Relaxed structures: K2TaNbO6

One point defect at a time was put into K2TaNbO6: O vacancy (site 1 of 3); O vacancy (site 2 of 3). The perfect cell has 30 atoms. Its lattice was held, and the atoms relaxed.

K2TaNbO6 (Imm2), relaxed in r2SCAN:
{"group": "Imm2", "cell": {"a": 5.676, "b": 7.959, "c": 5.688}, "sites": [["K", "4d", 0, 0.25, 0.515], ["Nb", "2a", 0, 0, 0.0042], ["O", "4c", 0.2482, 0.5, 0.7795], ["O", "4c", 0.2486, 0, 0.779], ["O", "4d", 0, 0.2501, 0.0299], ["Ta", "2b", 0, 0.5, 0.0048]]}

A neutral O vacancy (site 1 of 3) in K2TaNbO6 (Imm2), 30-atom cell, spin-polarized, relaxed in r2SCAN:
29
Lattice="0 0 -5.6878 0 7.9593 0 8.5137 3.9797 2.8439" pbc="T T T"
O 1.422 7.959 -4.386
O 2.803 2.008 -2.996
O 2.803 5.951 -2.996
K 5.679 5.971 -2.966
Ta 2.805 7.959 -2.99
K 5.679 9.947 -2.966
Nb 2.981 3.98 -2.85
O 1.422 7.959 -1.55
O 4.255 7.959 -1.588
O 7.151 7.959 -1.554
O 1.42 3.98 -1.524
O 4.27 3.98 -1.506
O 7.098 3.98 -1.504
Nb 5.59 7.959 -0.179
O 0.042 2.016 -0.087
K 2.839 1.982 -0.121
Ta 5.762 3.98 -0.074
O 0.042 5.943 -0.087
K 2.839 5.978 -0.121
O 5.669 5.965 -0.122
K 8.511 5.965 -0.129
Nb 0.039 7.959 -0.103
O 5.669 9.953 -0.122
K 8.511 9.953 -0.129
O 4.207 3.98 1.312
O 7.084 3.98 1.334
O 4.238 7.959 1.267
O 7.076 7.959 1.283
Ta 8.382 7.959 2.597

A neutral O vacancy (site 1 of 3) in K2TaNbO6 (Imm2), 30-atom cell, spin-polarized, relaxed in PBEsol:
29
Lattice="0 0 -5.6612 0 7.953 0 8.4814 3.9765 2.8306" pbc="T T T"
O 1.415 7.953 -4.366
O 2.776 2.02 -2.992
O 2.776 5.933 -2.992
K 5.656 5.965 -2.951
Ta 2.792 7.953 -2.98
K 5.656 9.941 -2.951
Nb 2.991 3.976 -2.803
O 4.243 7.953 -1.603
O 1.417 3.976 -1.523
O 4.275 3.976 -1.504
O 7.083 3.976 -1.488
O 1.416 7.953 -1.541
O 7.159 7.953 -1.531
Nb 5.565 7.953 -0.186
O 0.063 2.031 -0.075
K 2.842 1.951 -0.131
Ta 5.737 3.976 -0.059
O 0.063 5.922 -0.075
K 8.463 5.928 -0.117
K 2.842 6.002 -0.131
O 5.648 5.961 -0.123
Nb 0.037 7.953 -0.094
O 5.648 9.945 -0.123
K 8.463 9.977 -0.117
O 4.215 7.953 1.248
O 4.163 3.976 1.289
O 7.03 7.953 1.27
O 7.058 3.976 1.352
Ta 8.321 7.953 2.558

A neutral O vacancy (site 2 of 3) in K2TaNbO6 (Imm2), 30-atom cell, spin-polarized, relaxed in r2SCAN:
{"group": "Imm2", "cell": {"a": 5.688, "b": 17.027, "c": 7.959}, "sites": [["K", "2a", 0, 0, 0.2715], ["K", "2a", 0, 0, 0.7719], ["K", "4d", 0, 0.3305, 0.2715], ["K", "4d", 0, 0.3322, 0.7713], ["Nb", "2b", 0, 0.5, 0.0157], ["Nb", "4d", 0, 0.167, 0.0192], ["O", "2b", 0, 0.5, 0.7703], ["O", "4d", 0, 0.1628, 0.272], ["O", "4d", 0, 0.1675, 0.7711], ["O", "8e", 0.2454, 0.4183, 0.5124], ["O", "8e", 0.2466, 0.418, 0.0299], ["O", "8e", 0.2493, 0.2496, 0.5214], ["Ta", "2b", 0, 0.5, 0.5304], ["Ta", "4d", 0, 0.1672, 0.5225]]}

A neutral O vacancy (site 2 of 3) in K2TaNbO6 (Imm2), 30-atom cell, spin-polarized, relaxed in PBEsol:
{"group": "Imm2", "cell": {"a": 5.661, "b": 16.963, "c": 7.953}, "sites": [["K", "2a", 0, 0, 0.2713], ["K", "2a", 0, 0, 0.772], ["K", "4d", 0, 0.3299, 0.2716], ["K", "4d", 0, 0.3316, 0.7712], ["Nb", "2b", 0, 0.5, 0.0136], ["Nb", "4d", 0, 0.167, 0.0192], ["O", "2b", 0, 0.5, 0.7709], ["O", "4d", 0, 0.1624, 0.2718], ["O", "4d", 0, 0.1676, 0.7712], ["O", "8e", 0.2453, 0.4183, 0.5113], ["O", "8e", 0.2462, 0.4182, 0.0309], ["O", "8e", 0.2496, 0.2497, 0.5213], ["Ta", "2b", 0, 0.5, 0.5316], ["Ta", "4d", 0, 0.167, 0.5228]]}
